Relaxed structures: WMoSe4

In strained WMoSe4, one Mo atom in 4 was replaced by V, Fe or Sb. All runs used one cell of 24 atoms, in which the atoms and the lattice normal to the strained plane relaxed.

WMoSe4 (P-6m2), under -1.6% of biaxial strain in the (0001) plane, relaxed in PBE+D3(BJ) (GPAW):
{"group": "P-6m2", "cell": {"a": 3.227, "c": 12.828}, "sites": [["Mo", "1d", "1/3", "2/3", 0.5], ["Se", "2h", "1/3", "2/3", 0.1329], ["Se", "2i", "2/3", "1/3", 0.3681], ["W", "1e", "2/3", "1/3", 0]]}

V substituting for Mo in WMoSe4 (P-6m2), under -1.6% of biaxial strain in the (0001) plane, 1 in 4, spin-polarized, relaxed in PBE+D3(BJ) (GPAW):
{"group": "P-6m2", "cell": {"a": 6.454, "c": 12.715}, "sites": [["Mo", "3k", 0.0018, 0.5009, 0.5], ["Se", "2g", 0, 0, 0.134], ["Se", "2h", "1/3", "2/3", 0.3665], ["Se", "6n", 0.3274, 0.1637, 0.3697], ["Se", "6n", 0.5001, 0.0003, 0.1341], ["V", "1b", 0, 0, 0.5], ["W", "1c", "1/3", "2/3", 0], ["W", "3j", 0.3333, 0.1667, 0]]}

Fe substituting for Mo in WMoSe4 (P-6m2), under -1.6% of biaxial strain in the (0001) plane, 1 in 4, spin-polarized, relaxed in PBE+D3(BJ) (GPAW):
{"group": "P-6m2", "cell": {"a": 6.454, "c": 12.787}, "sites": [["Fe", "1b", 0, 0, 0.5], ["Mo", "3k", 0.0044, 0.5022, 0.5], ["Se", "2g", 0, 0, 0.1332], ["Se", "2h", "1/3", "2/3", 0.3663], ["Se", "6n", 0.3246, 0.1623, 0.3717], ["Se", "6n", 0.5001, 0.0003, 0.1335], ["W", "1c", "1/3", "2/3", 0], ["W", "3j", 0.3334, 0.1667, 0]]}

Sb substituting for Mo in WMoSe4 (P-6m2), under -1.6% of biaxial strain in the (0001) plane, 1 in 4, relaxed in PBE+D3(BJ) (GPAW):
24
Lattice="3.227 -5.5893 0 3.227 5.5893 0 0 0 13.047" pbc="T T T"
Se 3.21 -3.745 1.698
Se 4.832 -0.954 1.711
Se 1.605 -0.947 1.704
Se 3.227 1.844 1.698
Se 1.605 1.214 4.572
Se 3.259 -1.949 4.776
Se 4.831 0.877 4.845
Se 3.176 3.64 4.776
Mo 3.234 -3.782 6.521
Mo 4.831 -0.979 6.521
Sb 1.603 -0.655 6.521
Mo 3.203 1.807 6.521
Se 4.831 0.877 8.198
Se 3.259 -1.949 8.267
Se 3.176 3.64 8.267
Se 1.605 1.214 8.47
Se 3.21 -3.745 11.344
Se 4.832 -0.954 11.332
Se 1.605 -0.947 11.339
Se 3.227 1.844 11.344
W 3.219 -1.88 13.045
W 1.605 0.917 13.045
W 4.832 0.903 13.045
W 3.218 3.71 13.045
